Ba3Hf3Sb5P (Cm)

Ba3Hf3Sb5P was derived from BaHfP2 (R-3m) by replacing 83.3% of the P by Sb in an ordered pattern.

The DFT code relaxed the cell in r2SCAN, with the DFT code's soft PAW datasets, plane waves to 500 eV, Gaussian smearing of 0.1 eV. A copy was also relaxed with the hybrid HSE06 and PBEsol.

Computing times, on virtual CPUs of a shared AMD EPYC server
Method | k-points | One run
r2SCAN | 5×5×4 | 1.9 min on 2 CPUs
PBEsol | 5×5×4 | 2 min on 1 CPU
r2SCAN+SOC | 5×5×4 | 5.2 min on 6 CPUs
HSE06 | 5×5×4 | 1.9 min on 8 CPUs
One run is the wall time to compute the 12-atom cell from scratch, at fixed geometry with those k-points, plus any analysis of its bands, orbitals and charges, which differs between methods.

The formation energy's elemental references include orthorhombic P. HSE06 tends to make a metal's bands too wide and its moments too large, so a GGA is often nearer to measurement. The density of states is a broadened average over interpolated bands, and can be 20% or more from the value at the Fermi level itself.

The crystal is monoclinic (Cm). Its primitive cell in fractional coordinates:
a, b, c = 7.461, 7.452, 8.119 Å; α, β, γ = 81.18°, 107.84°, 120.04°
Sb 0.8995 0.3314 0.7002
Sb 0.568 0.6686 0.7002
Sb 0.7603 0 0.3016
Sb 0.0976 0.6541 0.3014
Sb 0.4436 0.3459 0.3014
P 0.229 0 0.6852
Ba 0.0089 0 0.9987
Ba 0.3301 0.6768 0.9914
Ba 0.6534 0.3232 0.9914
Hf 0.4776 0 0.5076
Hf 0.8616 0.6911 0.5104
Hf 0.1705 0.3089 0.5104

Property | Method and value
Formation energy (eV/atom) | r2SCAN gives −0.976, HSE06 gives −0.947, PBEsol gives −0.811
Volume per atom (Å³) | r2SCAN gives 31.00, HSE06 gives 30.83, PBEsol gives 29.61
Bulk modulus (GPa) | PBEsol gives 57
Density of states within 0.4 eV of E_F (states/eV per atom) | r2SCAN gives 0.22, HSE06 gives 0.16, PBEsol gives 0.31

It has no band gap in r2SCAN, and the states at the Fermi level are mainly Sb p and Hf d. It has none in HSE06 either.

At 0 K, r2SCAN finds no imaginary vibration at the zone centre. Its r2SCAN energy of mixing from BaHfP2 and BaHfSb2 in the R-3m structure is +17 meV/atom.